Crystal record: Ca4Se3SO12 (Pm)

This crystal was derived from CaSeO3 (Pnma) by replacing 25% of the Se by S in an ordered pattern.

Method
VASP relaxed the cell in PBE, with PBE PAW potentials (O, S, Ca_sv, Se), a 520 eV cutoff, Gaussian smearing of 0.02 eV. That geometry also served for the hybrid HSE06@PBE (GPAW).

Computing times, on virtual CPUs of a shared server
Method | k-points | One run
PBE (VASP) | 3×2×4 | not given
r2SCAN (VASP) | 3×2×4 | not given
HSE06@PBE (GPAW) | 2×1×2 | 2 min on 4 CPUs
One run is the wall time to compute the 20-atom cell from scratch, at fixed geometry with those k-points, plus any analysis of its bands, orbitals and charges, which differs between methods.

The HSE06@PBE k-mesh misses a band edge, which was reached by a step of 0.15 eV along the PBE bands. The formation energy's elemental references include the S8 molecule.

Structure
The crystal is monoclinic (Pm). Its primitive cell in POSCAR format:
Ca4Se3SO12
1.0
6.5651 0 -0.0257
0 8.4845 0
-0.0215 0 5.3381
O Ca S Se
12 4 1 3
Direct
0.4175 0.25 0.1945
0.1781 0.6048 0.1193
0.1781 0.8952 0.1193
0.669 0.5913 0.375
0.669 0.9087 0.375
0.9208 0.25 0.3013
0.0822 0.75 0.7315
0.3194 0.0913 0.6244
0.3194 0.4087 0.6244
0.827 0.0918 0.8697
0.827 0.4082 0.8697
0.5789 0.75 0.8022
0.5046 0.9989 0.9967
0.5046 0.5011 0.9967
0.9956 0.9945 0.499
0.9956 0.5055 0.499
0.0548 0.75 0.0214
0.5272 0.75 0.4841
0.4619 0.25 0.5153
0.9693 0.25 0.9818

Properties
Property | Method and value
Band gap (eV) | PBE gives 3.90, HSE06@PBE gives 5.33
Formation energy (eV/atom) | PBE gives −1.945
Volume per atom (Å³) | PBE gives 14.87

In PBE the gap is indirect; the valence edge is mainly O p; the conduction edge is mainly Se p and O p.

Stability
At 0 K, the machine-learned potential MACE-MPA-0 finds no imaginary vibration in a supercell of 80 atoms. Its PBE energy of mixing from CaSeO3 and CaSO3 in the Pnma structure is +4 meV/atom.